Trigonal Pb2Cd4Se3Te3 from first principles

This crystal was built from Mg2Cd4Se3Te3 (P3m1; itself made from CdSe by substitution) by replacing Mg by Pb.

Method
VASP relaxed the cell in PBEsol, with PBE PAW potentials (Se, Cd, Te, Pb_d), a 450 eV cutoff, Gaussian smearing of 0.02 eV. That geometry also served for the hybrid HSE06@PBE (GPAW). A copy was also relaxed with the machine-learned potential PET-OMAD-S.

Computing times, on virtual CPUs of a shared server
Method | k-points | One run
PBEsol (VASP) | 7×7×1 | not given
GLLB-SC (GPAW) | 7×7×1 | 3.3 min on 2 CPUs
HSE06@PBE (GPAW) | 4×4×1 | 2.6 min on 4 CPUs
PET-OMAD-S | n/a | under 1 s on 1 CPU
One run is the wall time to compute the 12-atom cell from scratch, at fixed geometry with those k-points, plus any analysis of its bands, orbitals and charges, which differs between methods.

A machine-learned potential finds that this structure, once disturbed, distorts and gains at least 34 meV per atom. The HSE06@PBE k-mesh misses a band edge, which was reached by a step of 0.08 eV along the PBEsol bands. Spin-orbit coupling is left out of the properties listed below, though the crystal holds Pb and Te.

Properties
Band gap (eV): PBEsol gives 0.42, HSE06@PBE gives 1.10
Formation energy (eV/atom): PBEsol gives −0.347, PET-OMAD-S gives −0.353
Volume per atom (Å³): PBEsol gives 34.38, PET-OMAD-S gives 34.38
Harmonic-mean electron mass (m_e): PBEsol gives 0.230

In PBEsol the gap is direct; the valence edge is mainly Te p.

Stability
At 0 K, PET-OMAD-S finds a vibration that is very soft or unstable.

Structure
The crystal is trigonal (P3m1). Its primitive cell in POSCAR format:
Pb2Cd4Se3Te3
1.0
4.4742 0 0
-2.2371 -3.8748 0
0 0 -23.7979
Pb Se Cd Te
2 3 4 3
Direct
0.6667 0.3333 0.6732
0.6667 0.3333 0.3245
0.3333 0.6667 0.7269
0.6667 0.3333 0.5428
0.3333 0.6667 0.0297
0.3333 0.6667 0.839
0.3333 0.6667 0.5118
0.3333 0.6667 0.1419
0.6667 0.3333 0.0006
0.6667 0.3333 0.8804
0.3333 0.6667 0.392
0.6667 0.3333 0.1855